Relaxed structures: SnGeTe2

In SnGeTe2, one Sn atom in 12 (site 3 of 4) was replaced by In or Sb. All runs used one cell of 48 atoms, in which the atoms and the lattice relaxed.

SnGeTe2 (Cm), relaxed in r2SCAN:
{"group": "Cm", "cell": {"a": 7.912, "b": 4.331, "c": 28.532, "beta": 93.48}, "sites": [["Ge", "2a", 0.0232, 0, 0.9985], ["Ge", "2a", 0.1468, 0.5, 0.8809], ["Ge", "2a", 0.3903, 0.5, 0.6306], ["Ge", "2a", 0.3915, 0, 0.1159], ["Sn", "2a", 0.1137, 0, 0.3734], ["Sn", "2a", 0.2415, 0.5, 0.2409], ["Sn", "2a", 0.2531, 0, 0.7555], ["Sn", "2a", 0.4963, 0, 0.5058], ["Te", "2a", 0.022, 0, 0.1725], ["Te", "2a", 0.0264, 0.5, 0.6863], ["Te", "2a", 0.1536, 0, 0.5685], ["Te", "2a", 0.1543, 0.5, 0.0546], ["Te", "2a", 0.2728, 0.5, 0.4364], ["Te", "2a", 0.2817, 0, 0.9365], ["Te", "2a", 0.3952, 0, 0.3045], ["Te", "2a", 0.4066, 0.5, 0.8184]]}

In substituting for Sn (site 3 of 4) in SnGeTe2 (Cm), 1 in 12, relaxed in r2SCAN:
48
Lattice="3.9431 -6.4731 -0.0298 -3.9431 -6.4731 0.0298 1.5599 0 -28.494" pbc="T T T"
Ge 5.315 -6.473 -28.478
Ge 1.38 -8.632 -28.446
Ge 1.38 -4.314 -28.446
Te -0.758 -8.628 -26.668
Te 3.182 -6.473 -26.699
Te -0.758 -4.318 -26.668
Ge 0.223 -10.783 -25.082
Ge 0.232 -6.473 -25.076
Ge 0.223 -2.163 -25.082
Te 2.015 -8.638 -23.327
Te -1.921 -6.473 -23.288
Te 2.015 -4.309 -23.327
Sn -0.794 -8.621 -21.489
Sn 3.13 -6.473 -21.528
Sn -0.794 -4.325 -21.489
Te 0.87 -10.799 -19.55
Te 0.863 -6.473 -19.557
Te 0.87 -2.147 -19.55
Ge 1.872 -8.656 -17.938
Ge -2.078 -6.473 -17.909
Ge 1.872 -4.29 -17.938
Te -0.331 -8.643 -16.198
Te 3.599 -6.473 -16.208
Te -0.331 -4.303 -16.198
Sn 0.834 -10.783 -14.42
In 0.861 -6.473 -14.369
Sn 0.834 -2.164 -14.42
Te 2.448 -8.606 -12.476
Te 2.448 -4.34 -12.476
Te -1.51 -6.473 -12.387
Sn 3.662 -6.473 -10.693
Sn -0.331 -8.635 -10.648
Sn -0.331 -4.311 -10.648
Te 1.285 -10.787 -8.686
Te 1.258 -6.473 -8.702
Te 1.285 -2.16 -8.686
Sn 2.4 -8.621 -6.895
Sn -1.519 -6.473 -6.867
Sn 2.4 -4.325 -6.895
Te 4.033 -6.473 -4.957
Te 0.081 -8.637 -4.926
Te 0.081 -4.31 -4.926
Ge 1.035 -10.794 -3.312
Ge 1.035 -6.473 -3.316
Ge 1.035 -2.152 -3.312
Te -1.136 -10.789 -1.555
Te -1.132 -6.473 -1.552
Te -1.136 -2.157 -1.555

In substituting for Sn (site 3 of 4) in SnGeTe2 (Cm), 1 in 12, relaxed in PBEsol:
48
Lattice="3.7495 -6.4196 -0.0786 -3.7495 -6.4196 0.0786 1.8373 0 -28.3521" pbc="T T T"
Ge 5.519 -6.42 -28.324
Ge 1.777 -8.562 -28.248
Ge 1.777 -4.277 -28.248
Te -0.463 -8.559 -26.561
Te 3.282 -6.42 -26.639
Te -0.463 -4.281 -26.561
Ge 0.619 -10.698 -24.902
Ge 0.622 -6.42 -24.894
Ge 0.619 -2.141 -24.902
Te 2.1 -8.561 -23.308
Te 2.1 -4.278 -23.308
Te -1.649 -6.42 -23.226
Sn 3.281 -6.42 -21.412
Sn -0.459 -8.554 -21.323
Sn -0.459 -4.285 -21.323
Te 0.964 -10.696 -19.489
Te 0.958 -6.42 -19.497
Te 0.964 -2.144 -19.489
Ge 2.146 -8.582 -17.831
Ge -1.623 -6.42 -17.758
Ge 2.146 -4.257 -17.831
Te 3.542 -6.42 -16.264
Te -0.21 -8.567 -16.196
Te -0.21 -4.273 -16.196
Sn 1.027 -10.704 -14.303
In 1.028 -6.42 -14.311
Sn 1.027 -2.135 -14.303
Te 2.394 -8.553 -12.474
Te 2.394 -4.286 -12.474
Te -1.365 -6.42 -12.377
Sn 3.643 -6.42 -10.616
Sn -0.131 -8.572 -10.549
Sn -0.131 -4.268 -10.549
Te 1.244 -10.695 -8.682
Te 1.234 -6.42 -8.682
Te 1.244 -2.144 -8.682
Sn 2.434 -8.555 -6.821
Sn 2.434 -4.284 -6.821
Sn -1.31 -6.42 -6.738
Te 3.83 -6.42 -4.958
Te 0.077 -8.563 -4.885
Te 0.077 -4.277 -4.885
Ge 1.163 -10.703 -3.236
Ge 1.159 -6.42 -3.247
Ge 1.163 -2.136 -3.236
Te -1.111 -10.7 -1.554
Te -1.109 -6.42 -1.555
Te -1.111 -2.139 -1.554

Sb substituting for Sn (site 3 of 4) in SnGeTe2 (Cm), 1 in 12, relaxed in r2SCAN:
48
Lattice="3.9585 -6.5048 -0.041 -3.9585 -6.5048 0.041 1.656 0 -28.3496" pbc="T T T"
Ge 1.447 -8.674 -28.306
Ge 5.411 -6.505 -28.346
Ge 1.447 -4.336 -28.306
Te 3.273 -6.505 -26.567
Te -0.683 -8.674 -26.522
Te -0.683 -4.335 -26.522
Ge 0.303 -10.843 -24.963
Ge 0.311 -6.505 -24.962
Ge 0.303 -2.166 -24.963
Te 2.121 -8.665 -23.198
Te -1.831 -6.505 -23.157
Te 2.121 -4.344 -23.198
Sn -0.72 -8.684 -21.39
Sn 3.272 -6.505 -21.429
Sn -0.72 -4.326 -21.39
Te 0.978 -6.505 -19.453
Te 0.979 -10.837 -19.42
Te 0.979 -2.173 -19.42
Ge 1.98 -8.644 -17.889
Ge 1.98 -4.366 -17.889
Ge -1.949 -6.505 -17.806
Te -0.218 -8.625 -16.079
Te 3.714 -6.505 -16.148
Te -0.218 -4.385 -16.079
Sb 0.941 -6.505 -14.383
Sn 0.911 -10.86 -14.308
Sn 0.911 -2.149 -14.308
Te 2.493 -8.647 -12.445
Te 2.493 -4.362 -12.445
Te -1.558 -6.505 -12.313
Sn 3.711 -6.505 -10.654
Sn -0.318 -8.673 -10.568
Sn -0.318 -4.337 -10.568
Te 1.299 -10.84 -8.672
Te 1.299 -2.17 -8.672
Te 1.238 -6.505 -8.65
Sn 2.383 -8.661 -6.845
Sn -1.518 -6.505 -6.825
Sn 2.383 -4.349 -6.845
Te 0.07 -8.676 -4.903
Te 4.022 -6.505 -4.941
Te 0.07 -4.334 -4.903
Ge 1.001 -10.855 -3.29
Ge 1.022 -6.505 -3.296
Ge 1.001 -2.155 -3.29
Te -1.162 -10.844 -1.538
Te -1.159 -6.505 -1.542
Te -1.162 -2.166 -1.538

Sb substituting for Sn (site 3 of 4) in SnGeTe2 (Cm), 1 in 12, relaxed in PBEsol:
48
Lattice="3.7581 -6.4575 -0.0866 -3.7581 -6.4575 0.0866 1.9002 0 -28.1892" pbc="T T T"
Ge 5.585 -6.458 -28.184
Ge 1.813 -8.609 -28.094
Ge 1.813 -4.306 -28.094
Te 3.341 -6.458 -26.47
Te -0.415 -8.612 -26.382
Te -0.415 -4.304 -26.382
Ge 0.667 -10.765 -24.8
Ge 0.679 -6.458 -24.802
Ge 0.667 -2.15 -24.8
Te 2.171 -8.602 -23.16
Te 2.171 -4.313 -23.16
Te -1.581 -6.458 -23.074
Sn -0.419 -8.617 -21.261
Sn 3.363 -6.458 -21.341
Sn -0.419 -4.298 -21.261
Te 1.035 -10.758 -19.353
Te 1.034 -6.458 -19.369
Te 1.035 -2.157 -19.353
Ge 2.18 -8.587 -17.807
Ge 2.18 -4.328 -17.807
Ge -1.569 -6.458 -17.712
Te 3.606 -6.458 -16.167
Te -0.129 -8.581 -16.064
Te -0.129 -4.334 -16.064
Sb 1.061 -6.458 -14.28
Sn 1.06 -10.77 -14.247
Sn 1.06 -2.145 -14.247
Te 2.431 -8.585 -12.424
Te 2.431 -4.33 -12.424
Te -1.311 -6.458 -12.302
Sn 3.664 -6.458 -10.562
Sn -0.111 -8.614 -10.45
Sn -0.111 -4.301 -10.45
Te 1.27 -10.767 -8.62
Te 1.256 -6.458 -8.624
Te 1.27 -2.148 -8.62
Sn 2.425 -8.612 -6.751
Sn 2.425 -4.303 -6.751
Sn -1.319 -6.458 -6.668
Te 3.827 -6.458 -4.904
Te 0.078 -8.61 -4.826
Te 0.078 -4.305 -4.826
Ge 1.135 -10.766 -3.198
Ge 1.15 -6.458 -3.21
Ge 1.135 -2.149 -3.198
Te -1.126 -10.763 -1.513
Te -1.13 -6.458 -1.515
Te -1.126 -2.152 -1.513
